Trigonal Cd2BeSSe2 from first principles

This crystal was modelled from Cd2ZnSSe2 (P3m1; itself made from CdSe by substitution) by replacing Zn by Be.

We optimised the atoms and lattice with plane-wave r2SCAN in our DFT code, keeping the symmetry. For comparison we relaxed it with the hybrid HSE06 (VASP), PBEsol (our DFT code) and the machine-learned potential MACE-MPA-0.

Computing times, on virtual CPUs of a shared AMD EPYC server
Method | k-points | One run
r2SCAN (our DFT code) | 8×8×3 | 47 s on 1 CPU
PBEsol (our DFT code) | 8×8×3 | 22 s on 1 CPU
LAK (VASP) | 8×8×3 | not given
HLE17 (VASP) | 8×8×3 | not given
HSE03 (our DFT code) | 4×4×2 | 42 s on 1 CPU
HSE06 (VASP) | 4×4×2 | not given
MACE-MPA-0 | n/a | under 1 s on 1 CPU
One run is the wall time to compute the 6-atom cell from scratch, at fixed geometry with those k-points, plus any analysis of its bands, orbitals and charges, which differs between methods. Semilocal runs correct the energies, forces and stresses of HSE03 (our DFT code) and HSE06 (VASP) for a coarse k-mesh, and a single run's time leaves them out.

The formation energy's elemental references include the S8 molecule. The HSE06 k-mesh is coarse, which can put its gap about 0.05 eV off.

Property | Method and value
Band gap (eV) | r2SCAN gives 1.51, HSE06 gives 2.01, PBEsol gives 0.96
Formation energy (eV/atom) | r2SCAN gives −0.777, HSE06 gives −0.738, PBEsol gives −0.612, MACE-MPA-0 gives −0.626
Volume per atom (Å³) | r2SCAN gives 23.65, HSE06 gives 23.70, PBEsol gives 23.06, MACE-MPA-0 gives 24.28
Bulk modulus (GPa) | PBEsol gives 60, MACE-MPA-0 gives 51
Harmonic-mean electron mass (m_e) | r2SCAN gives 0.161, HSE06 gives 0.167, PBEsol gives 0.124
Harmonic-mean hole mass (m_e) | r2SCAN gives 0.37, HSE06 gives 0.38, PBEsol gives 0.29

In r2SCAN the gap is direct; the valence edge is mainly Se p.

At 0 K, r2SCAN finds no imaginary vibration at the zone centre.

The crystal is trigonal (P3m1). Its primitive cell in fractional coordinates:
a, b, c = 4.031, 4.031, 10.086 Å; α, β, γ = 90°, 90°, 120°
S 0 0 0.783
Be 0 0 0.987
Se 0.6667 0.3333 0.0526
Se 0.3333 0.6667 0.4283
Cd 0.6667 0.3333 0.3122
Cd 0.3333 0.6667 0.6869

Be has 1 S at 2.06 and 3 Se at 2.42 Å.